Relaxed structures: PtS

In strained PtS, one S atom in 16 was replaced by N or P. All runs used one cell of 32 atoms, in which the atoms and the lattice normal to the strained plane relaxed.

PtS (P42/mmc), under +1.5% of biaxial strain in the (001) plane, relaxed in PBEsol (VASP):
{"group": "P4_2/mmc", "cell": {"a": 3.522, "c": 5.996}, "sites": [["Pt", "2d", 0, 0.5, 0.5], ["S", "2e", 0, 0, 0.25]]}

N substituting for S in PtS (P42/mmc), under +1.5% of biaxial strain in the (001) plane, 1 in 16, relaxed in PBEsol (VASP):
{"group": "I-42m", "cell": {"a": 9.963, "c": 11.849}, "sites": [["N", "2a", 0, 0, 0], ["Pt", "8i", 0.1164, 0.1164, 0.8863], ["Pt", "8i", 0.1274, 0.1274, 0.3746], ["Pt", "16j", 0.1222, 0.3715, 0.6271], ["S", "2b", 0, 0, 0.5], ["S", "4c", 0, 0.5, 0], ["S", "4d", 0, 0.5, 0.25], ["S", "4e", 0, 0, 0.2473], ["S", "8i", 0.2422, 0.2422, 0.7557], ["S", "8i", 0.2483, 0.2483, 0.0029]]}

P substituting for S in PtS (P42/mmc), under +1.5% of biaxial strain in the (001) plane, 1 in 16, relaxed in PBEsol (VASP):
{"group": "I-42m", "cell": {"a": 9.963, "c": 12.041}, "sites": [["P", "2a", 0, 0, 0], ["Pt", "8i", 0.124, 0.124, 0.8759], ["Pt", "8i", 0.1248, 0.1248, 0.3748], ["Pt", "16j", 0.1224, 0.3725, 0.1244], ["S", "2b", 0, 0, 0.5], ["S", "4c", 0, 0.5, 0], ["S", "4d", 0, 0.5, 0.25], ["S", "4e", 0, 0, 0.249], ["S", "8i", 0.2476, 0.2476, 0.2482], ["S", "8i", 0.2491, 0.2491, 0.9994]]}
